Crystal record: NdCo2Cd (Pmma)

NdCo2Cd was modelled from NdCo2In (Pmma) by replacing In by Cd.

How was it computed?
Structure relaxed by PBEsol in the program VASP. Also run on that structure: r2SCAN (VASP). Relaxed separately: the machine-learned potential PET-OMat-S.

Computing times, on virtual CPUs of a shared Intel Xeon server
Method | k-points | One run
PBEsol (VASP) | 8×10×6 | not given
r2SCAN (VASP) | 8×10×6 | not given
PET-OMat-S | n/a | under 1 s on 1 CPU
PBEsol+DMFT (w2dynamics) | 10×8×6 | 13 min on 8 CPUs
One run is the wall time to compute the 8-atom cell from scratch, at fixed geometry with those k-points, plus any analysis of its bands, orbitals and charges, which differs between methods. DMFT's k-points and times are for primitive cells, which can have fewer atoms, and one run covers its bands and all the iterations of its loop.

PBEsol: Without U the 4f levels lie too near the Fermi level. r2SCAN: Without U the 4f levels lie too near the Fermi level. The spins were started parallel, and another order may lie lower. The k-mesh alone can make changes of about 3% in the density of states, so its trend here is hardly resolved. A review of the runs doubts the density of states and formation energy from PBEsol (VASP), as the run may have ended in a false, metastable or unconverged electronic or spin state.

What does the calculation predict?
Property | PBEsol | PET-OMat-S | r2SCAN
Formation energy (eV/atom) | −0.091 | −0.143 | n/a
Spin moment per atom (μB) | 1.39 | n/a | 1.52
Volume per atom (Å³) | 17.65 | 18.90 | n/a
Bulk modulus (GPa) | n/a | 78 | n/a

It has no band gap in PBEsol, and the states at the Fermi level are mainly Nd f and Co d. Dynamical mean-field theory (PBEsol+DMFT in w2dynamics; U = 7.3 eV and J = 0.88 eV on Co d; no 4f states) describes the paramagnet at 600 K. Such results depend on U and J. The paramagnet is a Fermi liquid. It has a mass enhancement of 2.1 and unscreened d moments of up to 0.7 μB.

What is known of its stability?
At 0 K, PET-OMat-S finds no imaginary vibration in a supercell of 32 atoms.

Where are the atoms?
The crystal is orthorhombic (Pmma). Its primitive cell in JSON:
{"lattice_angstrom": [[4.9373, 0.0, 0.0], [0.0, 3.9997, 0.0], [0.0, 0.0, 7.1491]], "species": ["Co", "Co", "Co", "Co", "Cd", "Cd", "Nd", "Nd"], "fractional": [[0.5, 0.5, 0.0], [0.0, 0.5, 0.0], [0.75, 0.0, 0.9353], [0.25, 0.0, 0.0647], [0.75, 0.5, 0.6566], [0.25, 0.5, 0.3434], [0.75, 0.0, 0.2925], [0.25, 0.0, 0.7075]]}